Relaxed structures: MgIr4Zn2Ga

In MgIr4Zn2Ga, one Ga atom in 4 was replaced by Si, Ge or Pb. All runs used one cell of 32 atoms, in which the atoms and the lattice relaxed.

Si substituting for Ga in MgIr4Zn2Ga (P4/mmm), 1 in 4, relaxed in r2SCAN:
{"group": "I4/mmm", "cell": {"a": 8.524, "c": 12.12}, "sites": [["Ga", "2a", 0, 0, 0], ["Ga", "4c", 0, 0.5, 0], ["Ir", "16n", 0, 0.2438, 0.3809], ["Ir", "16n", 0, 0.2514, 0.1216], ["Mg", "8f", 0.25, 0.25, 0.25], ["Si", "2b", 0, 0, 0.5], ["Zn", "4d", 0, 0.5, 0.25], ["Zn", "4e", 0, 0, 0.2472], ["Zn", "8h", 0.248, 0.248, 0]]}

Si substituting for Ga in MgIr4Zn2Ga (P4/mmm), 1 in 4, relaxed in PBEsol:
{"group": "I4/mmm", "cell": {"a": 8.499, "c": 12.09}, "sites": [["Ga", "2a", 0, 0, 0], ["Ga", "4c", 0, 0.5, 0], ["Ir", "16n", 0, 0.244, 0.3809], ["Ir", "16n", 0, 0.2514, 0.1215], ["Mg", "8f", 0.25, 0.25, 0.25], ["Si", "2b", 0, 0, 0.5], ["Zn", "4d", 0, 0.5, 0.25], ["Zn", "4e", 0, 0, 0.2474], ["Zn", "8h", 0.2481, 0.2481, 0]]}

Ge substituting for Ga in MgIr4Zn2Ga (P4/mmm), 1 in 4, relaxed in r2SCAN:
{"group": "I4/mmm", "cell": {"a": 8.543, "c": 12.131}, "sites": [["Ga", "2b", 0, 0, 0.5], ["Ga", "4c", 0, 0.5, 0], ["Ge", "2a", 0, 0, 0], ["Ir", "16n", 0, 0.2474, 0.1205], ["Ir", "16n", 0, 0.251, 0.3784], ["Mg", "8f", 0.25, 0.25, 0.25], ["Zn", "4d", 0, 0.5, 0.25], ["Zn", "4e", 0, 0, 0.2525], ["Zn", "8h", 0.2481, 0.2481, 0.5]]}

Ge substituting for Ga in MgIr4Zn2Ga (P4/mmm), 1 in 4, relaxed in PBEsol:
{"group": "I4/mmm", "cell": {"a": 8.517, "c": 12.099}, "sites": [["Ga", "2a", 0, 0, 0], ["Ga", "4c", 0, 0.5, 0], ["Ge", "2b", 0, 0, 0.5], ["Ir", "16n", 0, 0.2476, 0.3795], ["Ir", "16n", 0, 0.251, 0.1215], ["Mg", "8f", 0.25, 0.25, 0.25], ["Zn", "4d", 0, 0.5, 0.25], ["Zn", "4e", 0, 0, 0.2477], ["Zn", "8h", 0.2483, 0.2483, 0]]}

Pb substituting for Ga in MgIr4Zn2Ga (P4/mmm), 1 in 4, relaxed in r2SCAN:
{"group": "I4/mmm", "cell": {"a": 8.62, "c": 12.177}, "sites": [["Ga", "2b", 0, 0, 0.5], ["Ga", "4c", 0, 0.5, 0], ["Ir", "16n", 0, 0.2495, 0.3784], ["Ir", "16n", 0, 0.2587, 0.1245], ["Mg", "8f", 0.25, 0.25, 0.25], ["Pb", "2a", 0, 0, 0], ["Zn", "4d", 0, 0.5, 0.25], ["Zn", "4e", 0, 0, 0.2519], ["Zn", "8h", 0.2482, 0.2482, 0.5]]}

Pb substituting for Ga in MgIr4Zn2Ga (P4/mmm), 1 in 4, relaxed in PBEsol:
{"group": "I4/mmm", "cell": {"a": 8.594, "c": 12.138}, "sites": [["Ga", "2b", 0, 0, 0.5], ["Ga", "4c", 0, 0.5, 0], ["Ir", "16n", 0, 0.2494, 0.3785], ["Ir", "16n", 0, 0.2588, 0.1244], ["Mg", "8f", 0.25, 0.25, 0.25], ["Pb", "2a", 0, 0, 0], ["Zn", "4d", 0, 0.5, 0.25], ["Zn", "4e", 0, 0, 0.2516], ["Zn", "8h", 0.2484, 0.2484, 0.5]]}
